Relaxed structures: InB2N3

Shear strain was applied to InB2N3 between [100] and [010]. The strain is the decrease of the right angle between them, in hundredths of a radian. Indices refer to the conventional cell of the ordered crystal (Cm). Only the atoms relaxed in the strained cells.

InB2N3 (Cm), +1.5% shear strain between [100] and [010], relaxed in PBE (VASP):
6
Lattice="2.3729 -4.1092 -0.0004 2.4349 4.1453 -0.0004 -1.2749 -0.0096 3.3417" pbc="T T T"
N 2.569 -1.651 0.013
B 1.583 -2.708 0.164
B 1.618 2.733 0.166
N 4.508 0.029 0.453
In 0.274 0.009 2.591
N 1.324 1.677 3.321

InB2N3 (Cm), +3% shear strain between [100] and [010], relaxed in PBE (VASP):
6
Lattice="2.342 -4.0912 -0.0004 2.4658 4.1633 -0.0004 -1.2749 -0.0191 3.3417" pbc="T T T"
N 2.554 -1.634 0.029
B 1.565 -2.696 0.163
B 1.636 2.746 0.168
N 4.508 0.058 0.455
In 0.274 0.017 2.591
N 1.34 1.687 3.303

InB2N3 (Cm), +4.5% shear strain between [100] and [010], relaxed in PBE (VASP):
6
Lattice="2.311 -4.0732 -0.0004 2.4968 4.1814 -0.0004 -1.2749 -0.0287 3.3417" pbc="T T T"
N 2.539 -1.617 0.044
B 1.547 -2.683 0.162
B 1.654 2.758 0.169
N 4.507 0.087 0.458
In 0.274 0.026 2.592
N 1.355 1.697 3.284
